Relaxed structures: GeSi2

Hydrostatic pressure was applied to GeSi2. The atoms and the lattice relaxed at each pressure.

GeSi2 (P-3m1), relaxed in optB88-vdW (VASP):
{"group": "P-3m1", "cell": {"a": 3.938, "c": 9.642}, "sites": [["Ge", "2d", "1/3", "2/3", 0.2081], ["Si", "2c", 0, 0, 0.1222], ["Si", "2d", "1/3", "2/3", 0.461]]}

GeSi2 (P-3m1), relaxed in vdW-DF3-opt2 (Quantum ESPRESSO):
{"group": "P-3m1", "cell": {"a": 3.908, "c": 9.566}, "sites": [["Ge", "2d", "1/3", "2/3", 0.2081], ["Si", "2c", 0, 0, 0.123], ["Si", "2d", "1/3", "2/3", 0.4603]]}

GeSi2 (P-3m1), relaxed in SCAN (GPAW):
{"group": "P-3m1", "cell": {"a": 3.894, "c": 9.533}, "sites": [["Ge", "2d", "1/3", "2/3", 0.2079], ["Si", "2c", 0, 0, 0.1226], ["Si", "2d", "1/3", "2/3", 0.4604]]}

GeSi2 (P-3m1), at 0.5 GPa, relaxed in optB88-vdW (VASP):
{"group": "P-3m1", "cell": {"a": 3.929, "c": 9.621}, "sites": [["Ge", "2d", "1/3", "2/3", 0.2081], ["Si", "2c", 0, 0, 0.1222], ["Si", "2d", "1/3", "2/3", 0.461]]}

GeSi2 (P-3m1), at 0.5 GPa, relaxed in vdW-DF3-opt2 (Quantum ESPRESSO):
{"group": "P-3m1", "cell": {"a": 3.9, "c": 9.547}, "sites": [["Ge", "2d", "1/3", "2/3", 0.2081], ["Si", "2c", 0, 0, 0.123], ["Si", "2d", "1/3", "2/3", 0.4603]]}

GeSi2 (P-3m1), at 0.5 GPa, relaxed in SCAN (GPAW):
{"group": "P-3m1", "cell": {"a": 3.887, "c": 9.516}, "sites": [["Ge", "2d", "1/3", "2/3", 0.2079], ["Si", "2c", 0, 0, 0.1226], ["Si", "2d", "1/3", "2/3", 0.4604]]}

GeSi2 (P-3m1), at 1 GPa, relaxed in optB88-vdW (VASP):
{"group": "P-3m1", "cell": {"a": 3.921, "c": 9.602}, "sites": [["Ge", "2d", "1/3", "2/3", 0.2081], ["Si", "2c", 0, 0, 0.1222], ["Si", "2d", "1/3", "2/3", 0.461]]}

GeSi2 (P-3m1), at 1 GPa, relaxed in vdW-DF3-opt2 (Quantum ESPRESSO):
{"group": "P-3m1", "cell": {"a": 3.893, "c": 9.528}, "sites": [["Ge", "2d", "1/3", "2/3", 0.2081], ["Si", "2c", 0, 0, 0.123], ["Si", "2d", "1/3", "2/3", 0.4603]]}

GeSi2 (P-3m1), at 1 GPa, relaxed in SCAN (GPAW):
{"group": "P-3m1", "cell": {"a": 3.88, "c": 9.499}, "sites": [["Ge", "2d", "1/3", "2/3", 0.2079], ["Si", "2c", 0, 0, 0.1226], ["Si", "2d", "1/3", "2/3", 0.4604]]}

GeSi2 (P-3m1), at 1.5 GPa, relaxed in optB88-vdW (VASP):
{"group": "P-3m1", "cell": {"a": 3.914, "c": 9.582}, "sites": [["Ge", "2d", "1/3", "2/3", 0.2082], ["Si", "2c", 0, 0, 0.1222], ["Si", "2d", "1/3", "2/3", 0.461]]}

GeSi2 (P-3m1), at 1.5 GPa, relaxed in vdW-DF3-opt2 (Quantum ESPRESSO):
{"group": "P-3m1", "cell": {"a": 3.885, "c": 9.509}, "sites": [["Ge", "2d", "1/3", "2/3", 0.2081], ["Si", "2c", 0, 0, 0.123], ["Si", "2d", "1/3", "2/3", 0.4603]]}

GeSi2 (P-3m1), at 1.5 GPa, relaxed in SCAN (GPAW):
{"group": "P-3m1", "cell": {"a": 3.874, "c": 9.483}, "sites": [["Ge", "2d", "1/3", "2/3", 0.2079], ["Si", "2c", 0, 0, 0.1226], ["Si", "2d", "1/3", "2/3", 0.4604]]}
